Relaxed structures: NpS2

Films of NpS2 with (001) faces were cut to different thicknesses. Each has the bulk's composition, and bare surfaces. The in-plane lattice was held at the bulk's, and all atoms relaxed.

The (001) surface of NpS2 (P4/nmm), 7.5 Å film, spin-polarized, relaxed in PBEsol (VASP):
6
Lattice="3.8537 0 0 0 3.8537 0 0 0 18.3501" pbc="T T F"
S 1.927 0 6.394
Np 0 1.927 7.219
S 0 0 9.175
S 1.927 1.927 9.175
Np 1.927 0 11.132
S 0 1.927 11.956

The (001) surface of NpS2 (P4/nmm), 7.5 Å film, spin-polarized, relaxed in r2SCAN (our DFT code):
6
Lattice="3.968 0 0 0 3.968 0 0 0 18.3501" pbc="T T F"
S 1.984 0 6.242
Np 0 1.984 7.077
S 0 0 9.175
S 1.984 1.984 9.175
Np 1.984 0 11.273
S 0 1.984 12.108

The (001) surface of NpS2 (P4/nmm), 14.9 Å film, spin-polarized, relaxed in PBEsol (VASP):
12
Lattice="3.8537 0 0 0 3.8537 0 0 0 25.8065" pbc="T T F"
S 1.927 0 6.411
Np 0 1.927 7.24
S 0 0 9.19
S 1.927 1.927 9.19
Np 1.927 0 11.192
S 0 1.927 11.853
S 1.927 0 13.954
Np 0 1.927 14.615
S 0 0 16.617
S 1.927 1.927 16.617
Np 1.927 0 18.566
S 0 1.927 19.395

The (001) surface of NpS2 (P4/nmm), 14.9 Å film, spin-polarized, relaxed in r2SCAN (our DFT code):
12
Lattice="3.968 0 0 0 3.968 0 0 0 25.8065" pbc="T T F"
S 1.984 0 6.011
Np 0 1.984 6.845
S 0 0 8.945
S 1.984 1.984 8.945
Np 1.984 0 11.074
S 0 1.984 11.813
S 1.984 0 13.994
Np 0 1.984 14.732
S 0 0 16.861
S 1.984 1.984 16.861
Np 1.984 0 18.961
S 0 1.984 19.796

The (001) surface of NpS2 (P4/nmm), 22.4 Å film, spin-polarized, relaxed in PBEsol (VASP):
18
Lattice="3.8537 0 0 0 3.8537 0 0 0 33.263" pbc="T T F"
S 1.927 0 6.424
Np 0 1.927 7.253
S 0 0 9.203
S 1.927 1.927 9.203
Np 1.927 0 11.205
S 0 1.927 11.868
S 1.927 0 13.967
Np 0 1.927 14.636
S 0 0 16.631
S 1.927 1.927 16.631
Np 1.927 0 18.627
S 0 1.927 19.296
S 1.927 0 21.395
Np 0 1.927 22.058
S 0 0 24.06
S 1.927 1.927 24.06
Np 1.927 0 26.01
S 0 1.927 26.839

The (001) surface of NpS2 (P4/nmm), 22.4 Å film, spin-polarized, relaxed in r2SCAN (our DFT code):
18
Lattice="3.968 0 0 0 3.968 0 0 0 33.263" pbc="T T F"
S 1.984 0 5.782
Np 0 1.984 6.616
S 0 0 8.716
S 1.984 1.984 8.716
Np 1.984 0 10.844
S 0 1.984 11.584
S 1.984 0 13.764
Np 0 1.984 14.501
S 0 0 16.631
S 1.984 1.984 16.631
Np 1.984 0 18.762
S 0 1.984 19.499
S 1.984 0 21.679
Np 0 1.984 22.419
S 0 0 24.547
S 1.984 1.984 24.547
Np 1.984 0 26.647
S 0 1.984 27.481
